Relaxed structures: RbAuC2

One point defect at a time was put into RbAuC2: Rb interstitial; Cu interstitial. The perfect cell has 32 atoms. Its lattice was held, and the atoms relaxed.

RbAuC2 (P4/mmm), relaxed in r2SCAN+D3(BJ):
{"group": "P4/mmm", "cell": {"a": 4.439, "c": 5.186}, "sites": [["Au", "1d", 0.5, 0.5, 0.5], ["C", "2h", 0.5, 0.5, 0.1194], ["Rb", "1a", 0, 0, 0]]}

A neutral Rb interstitial in RbAuC2 (P4/mmm), 32-atom cell, relaxed in r2SCAN:
{"group": "Fmm2", "cell": {"a": 10.385, "b": 17.964, "c": 17.964}, "sites": [["Au", "8c", 0, 0.125, 0.3738], ["Au", "8c", 0, 0.125, 0.1239], ["Au", "8c", 0, 0.1281, 0.6206], ["Au", "8c", 0, 0.1281, 0.8768], ["C", "16e", 0.1901, 0.1256, 0.6231], ["C", "16e", 0.1901, 0.1256, 0.8743], ["C", "16e", 0.1902, 0.1248, 0.124], ["C", "16e", 0.1902, 0.1248, 0.3736], ["Rb", "4a", 0, 0, 0.7488], ["Rb", "8b", 0.25, 0.25, 0.2488], ["Rb", "8b", 0.25, 0.25, 0.4988], ["Rb", "8d", 0.1703, 0, 0.2488], ["Rb", "8d", 0.25, 0, 0.4988]]}

A neutral Rb interstitial in RbAuC2 (P4/mmm), 32-atom cell, relaxed in PBEsol:
{"group": "Fmm2", "cell": {"a": 10.357, "b": 17.83, "c": 17.83}, "sites": [["Au", "8c", 0, 0.1246, 0.1241], ["Au", "8c", 0, 0.1246, 0.3734], ["Au", "8c", 0, 0.128, 0.8768], ["Au", "8c", 0, 0.1281, 0.6207], ["C", "16e", 0.1896, 0.1257, 0.6231], ["C", "16e", 0.1896, 0.1256, 0.8744], ["C", "16e", 0.1897, 0.1246, 0.1242], ["C", "16e", 0.1897, 0.1246, 0.3734], ["Rb", "4a", 0, 0, 0.7487], ["Rb", "8b", 0.25, 0.25, 0.2488], ["Rb", "8b", 0.25, 0.25, 0.4988], ["Rb", "8d", 0.1705, 0, 0.2488], ["Rb", "8d", 0.25, 0, 0.4988]]}

A neutral Rb interstitial in RbAuC2 (P4/mmm), 32-atom cell, relaxed in r2SCAN+D3(BJ):
{"group": "Fmm2", "cell": {"a": 10.371, "b": 17.757, "c": 17.757}, "sites": [["Au", "8c", 0, 0.1254, 0.1234], ["Au", "8c", 0, 0.1254, 0.3742], ["Au", "8c", 0, 0.1287, 0.6201], ["Au", "8c", 0, 0.1287, 0.8774], ["C", "16e", 0.1901, 0.1259, 0.6229], ["C", "16e", 0.1901, 0.1259, 0.8746], ["C", "16e", 0.1902, 0.125, 0.1237], ["C", "16e", 0.1902, 0.125, 0.3738], ["Rb", "4a", 0, 0, 0.7488], ["Rb", "8b", 0.25, 0.25, 0.2488], ["Rb", "8b", 0.25, 0.25, 0.4988], ["Rb", "8d", 0.1703, 0, 0.2488], ["Rb", "8d", 0.25, 0, 0.9988]]}

A neutral Cu interstitial in RbAuC2 (P4/mmm), 32-atom cell, spin-polarized, relaxed in r2SCAN:
{"group": "C2", "cell": {"a": 17.964, "b": 10.385, "c": 12.703, "beta": 135.0}, "sites": [["Au", "4c", 0.1117, 0.0976, 0.5], ["Au", "4c", 0.114, 0.6426, 0.9947], ["Au", "4c", 0.1184, 0.5957, 0.5001], ["Au", "4c", 0.1194, 0.1426, 0.0053], ["C", "4c", 0.1027, 0.9069, 0.5], ["C", "4c", 0.1098, 0.7857, 0.5001], ["C", "4c", 0.1107, 0.4521, 0.989], ["C", "4c", 0.1154, 0.3328, 0.9945], ["C", "4c", 0.1207, 0.2866, 0.5], ["C", "4c", 0.1208, 0.8328, 0.0055], ["C", "4c", 0.1218, 0.9521, 0.0111], ["C", "4c", 0.1234, 0.4062, 0.5], ["Cu", "2b", 0, 0.7992, 0.5], ["Rb", "4c", 0.1244, 0.3933, 0.7488], ["Rb", "4c", 0.1267, 0.8652, 0.2624], ["Rb", "4c", 0.1358, 0.3653, 0.2624], ["Rb", "4c", 0.1493, 0.9608, 0.7986]]}

A neutral Cu interstitial in RbAuC2 (P4/mmm), 32-atom cell, spin-polarized, relaxed in PBEsol:
{"group": "C2", "cell": {"a": 17.83, "b": 10.357, "c": 12.608, "beta": 135.0}, "sites": [["Au", "4c", 0.1102, 0.0984, 0.4999], ["Au", "4c", 0.1136, 0.6413, 0.995], ["Au", "4c", 0.1172, 0.5965, 0.5001], ["Au", "4c", 0.1186, 0.1413, 0.0049], ["C", "4c", 0.102, 0.9084, 0.5], ["C", "4c", 0.1096, 0.786, 0.5001], ["C", "4c", 0.1107, 0.4514, 0.9895], ["C", "4c", 0.115, 0.3309, 0.9947], ["C", "4c", 0.1196, 0.2869, 0.4999], ["C", "4c", 0.1202, 0.8309, 0.0053], ["C", "4c", 0.1212, 0.9514, 0.0105], ["C", "4c", 0.1226, 0.4076, 0.5], ["Cu", "2b", 0, 0.8009, 0.5], ["Rb", "4c", 0.1247, 0.3935, 0.7494], ["Rb", "4c", 0.1267, 0.8663, 0.2617], ["Rb", "4c", 0.135, 0.3662, 0.2617], ["Rb", "4c", 0.15, 0.9604, 0.8]]}

A neutral Cu interstitial in RbAuC2 (P4/mmm), 32-atom cell, spin-polarized, relaxed in r2SCAN+D3(BJ):
{"group": "C2", "cell": {"a": 17.757, "b": 10.371, "c": 12.556, "beta": 135.0}, "sites": [["Au", "4c", 0.1121, 0.0966, 0.4999], ["Au", "4c", 0.1132, 0.6435, 0.9939], ["Au", "4c", 0.1193, 0.5948, 0.5], ["Au", "4c", 0.1195, 0.1435, 0.006], ["C", "4c", 0.1033, 0.906, 0.4999], ["C", "4c", 0.1099, 0.4529, 0.9883], ["C", "4c", 0.1109, 0.7847, 0.5], ["C", "4c", 0.1153, 0.3336, 0.9946], ["C", "4c", 0.1206, 0.8336, 0.0053], ["C", "4c", 0.1207, 0.2857, 0.4999], ["C", "4c", 0.1217, 0.9529, 0.0116], ["C", "4c", 0.1237, 0.4053, 0.5], ["Cu", "2b", 0, 0.7968, 0.5], ["Rb", "4c", 0.125, 0.3944, 0.7499], ["Rb", "4c", 0.1269, 0.865, 0.2633], ["Rb", "4c", 0.1365, 0.3649, 0.2633], ["Rb", "4c", 0.1491, 0.9621, 0.798]]}
